Relaxed structures: BeAg2GeTe3Se

Biaxial strain was applied to BeAg2GeTe3Se in the (001) plane. Positive strain is tensile. Indices refer to the conventional cell of the ordered crystal (P1). The atoms and the rest of the lattice relaxed, so that the only stress is the imposed one.

BeAg2GeTe3Se (P1), relaxed in HSE06 (our DFT code):
8
Lattice="-2.954 3.1355 5.6543 3.206 -3.1194 5.662 2.952 3.12 -5.656" pbc="T T T"
Te 1.715 1.637 -1.324
Ag 0.044 6.158 0.049
Be 2.976 3.21 0.075
Se 1.621 4.428 1.357
Ag 3.124 -0.063 2.752
Ge 0.13 3.182 2.793
Te 1.42 1.505 4.313
Te 1.656 -1.266 6.965

BeAg2GeTe3Se (P1), relaxed in LDA (GPAW):
8
Lattice="-2.8752 3.0319 5.6441 3.0966 -3.0135 5.6377 2.8713 3.0123 -5.6442" pbc="T T T"
Te 1.607 1.586 -1.307
Be 2.877 3.105 0.066
Ag 0.021 5.952 0.055
Se 1.588 4.353 1.334
Ag 3.035 -0.064 2.735
Ge 0.13 3.082 2.79
Te 1.424 1.42 4.3
Te 1.573 -1.276 6.936

BeAg2GeTe3Se (P1), -1.5% biaxial strain in the (001) plane, relaxed in HSE06 (our DFT code):
8
Lattice="-2.908 3.0881 5.7639 3.1597 -3.0721 5.773 2.9061 3.0728 -5.7655" pbc="T T T"
Te 1.678 1.618 -1.354
Be 2.931 3.162 0.074
Ag 0.049 6.06 0.057
Se 1.603 4.367 1.388
Ag 3.076 -0.06 2.802
Ge 0.127 3.135 2.85
Te 1.407 1.481 4.395
Te 1.632 -1.255 7.104

BeAg2GeTe3Se (P1), -1.5% biaxial strain in the (001) plane, relaxed in PBEsol (our DFT code):
8
Lattice="-2.8645 3.0325 5.7921 3.1008 -3.0168 5.7953 2.8603 3.0152 -5.7936" pbc="T T T"
Te 1.604 1.591 -1.34
Be 2.869 3.109 0.069
Ag 0.028 5.938 0.066
Se 1.592 4.346 1.38
Ag 3.038 -0.064 2.803
Ge 0.131 3.087 2.867
Te 1.417 1.421 4.413
Te 1.585 -1.264 7.122

BeAg2GeTe3Se (P1), -1.5% biaxial strain in the (001) plane, relaxed in r2SCAN (our DFT code):
8
Lattice="-2.9074 3.0848 5.7766 3.1527 -3.0728 5.7845 2.9048 3.0728 -5.7803" pbc="T T T"
Te 1.658 1.614 -1.352
Be 2.922 3.164 0.072
Ag 0.039 6.052 0.063
Se 1.604 4.382 1.386
Ag 3.079 -0.063 2.799
Ge 0.131 3.138 2.857
Te 1.418 1.47 4.398
Te 1.625 -1.267 7.118

BeAg2GeTe3Se (P1), +1.5% biaxial strain in the (001) plane, relaxed in HSE06 (our DFT code):
8
Lattice="-2.9997 3.182 5.5427 3.2528 -3.1659 5.5495 2.9977 3.1665 -5.5446" pbc="T T T"
Te 1.752 1.657 -1.294
Ag 0.04 6.254 0.04
Be 3.022 3.258 0.077
Se 1.641 4.486 1.326
Ag 3.173 -0.066 2.702
Ge 0.133 3.228 2.735
Te 1.433 1.53 4.23
Te 1.681 -1.276 6.825

BeAg2GeTe3Se (P1), +1.5% biaxial strain in the (001) plane, relaxed in PBEsol (our DFT code):
8
Lattice="-2.9544 3.1261 5.5578 3.1926 -3.1074 5.5568 2.9501 3.1057 -5.5579" pbc="T T T"
Te 1.67 1.631 -1.279
Be 2.96 3.203 0.072
Ag 0.021 6.132 0.055
Se 1.629 4.469 1.315
Ag 3.128 -0.071 2.692
Ge 0.136 3.178 2.747
Te 1.453 1.47 4.239
Te 1.632 -1.292 6.828

BeAg2GeTe3Se (P1), +1.5% biaxial strain in the (001) plane, relaxed in r2SCAN (our DFT code):
8
Lattice="-2.9973 3.18 5.5423 3.2473 -3.1651 5.5482 2.9947 3.1652 -5.5449" pbc="T T T"
Te 1.731 1.653 -1.288
Ag 0.029 6.248 0.049
Be 3.013 3.261 0.076
Se 1.642 4.504 1.321
Ag 3.176 -0.072 2.692
Ge 0.137 3.231 2.736
Te 1.449 1.52 4.223
Te 1.675 -1.288 6.825

BeAg2GeTe3Se (P1), +3% biaxial strain in the (001) plane, relaxed in HSE06 (our DFT code):
8
Lattice="-3.0448 3.229 5.4274 3.3001 -3.2126 5.4337 3.0427 3.2133 -5.4294" pbc="T T T"
Te 1.789 1.676 -1.262
Ag 0.036 6.352 0.031
Be 3.067 3.306 0.08
Se 1.661 4.544 1.294
Ag 3.222 -0.07 2.651
Ge 0.135 3.274 2.676
Te 1.446 1.555 4.145
Te 1.706 -1.285 6.68

BeAg2GeTe3Se (P1), +3% biaxial strain in the (001) plane, relaxed in PBEsol (our DFT code):
8
Lattice="-2.9986 3.1727 5.4344 3.2392 -3.1528 5.4323 2.9942 3.1512 -5.434" pbc="T T T"
Te 1.704 1.65 -1.245
Ag 0.016 6.228 0.05
Be 3.005 3.251 0.074
Se 1.648 4.53 1.281
Ag 3.176 -0.076 2.634
Ge 0.139 3.224 2.684
Te 1.47 1.495 4.146
Te 1.656 -1.304 6.673

BeAg2GeTe3Se (P1), +3% biaxial strain in the (001) plane, relaxed in r2SCAN (our DFT code):
8
Lattice="-3.0423 3.228 5.4199 3.2946 -3.2109 5.4242 3.0396 3.211 -5.4215" pbc="T T T"
Te 1.768 1.674 -1.255
Ag 0.025 6.348 0.041
Be 3.06 3.31 0.079
Se 1.662 4.563 1.286
Ag 3.221 -0.078 2.638
Ge 0.139 3.277 2.673
Te 1.464 1.547 4.132
Te 1.699 -1.298 6.673

BeAg2GeTe3Se (P1), +3% biaxial strain in the (001) plane, relaxed in LDA (GPAW):
8
Lattice="-2.9628 3.1237 5.4045 3.1882 -3.1027 5.3948 2.9587 3.1012 -5.4034" pbc="T T T"
Te 1.67 1.624 -1.242
Ag 0.012 6.141 0.046
Be 2.965 3.198 0.069
Se 1.626 4.476 1.268
Ag 3.128 -0.071 2.621
Ge 0.135 3.172 2.668
Te 1.461 1.467 4.12
Te 1.622 -1.303 6.636

BeAg2GeTe3Se (P1), +3% biaxial strain in the (001) plane, other dimensions held, relaxed in HSE06 (our DFT code):
8
Lattice="-3.0426 3.2289 5.654 3.3023 -3.2127 5.6623 3.0406 3.2134 -5.6559" pbc="T T T"
Te 1.792 1.673 -1.329
Ag 0.04 6.354 0.017
Be 3.066 3.304 0.086
Se 1.658 4.535 1.357
Ag 3.222 -0.058 2.783
Ge 0.135 3.272 2.784
Te 1.441 1.562 4.315
Te 1.714 -1.289 6.969

BeAg2GeTe3Se (P1), +3% biaxial strain in the (001) plane, other dimensions held, relaxed in PBEsol (our DFT code):
8
Lattice="-2.9971 3.1718 5.6765 3.2407 -3.1538 5.6772 2.9928 3.1522 -5.6774" pbc="T T T"
Te 1.702 1.654 -1.32
Ag 0.033 6.232 0.039
Be 3.007 3.248 0.078
Se 1.647 4.523 1.346
Ag 3.162 -0.068 2.769
Ge 0.135 3.22 2.801
Te 1.471 1.506 4.334
Te 1.662 -1.32 6.982

BeAg2GeTe3Se (P1), +3% biaxial strain in the (001) plane, other dimensions held, relaxed in r2SCAN (our DFT code):
8
Lattice="-3.0412 3.2263 5.6611 3.2957 -3.2126 5.6682 3.0385 3.2127 -5.6645" pbc="T T T"
Te 1.768 1.672 -1.328
Ag 0.035 6.349 0.027
Be 3.058 3.307 0.084
Se 1.66 4.555 1.352
Ag 3.217 -0.066 2.775
Ge 0.138 3.274 2.788
Te 1.46 1.554 4.316
Te 1.707 -1.308 6.978
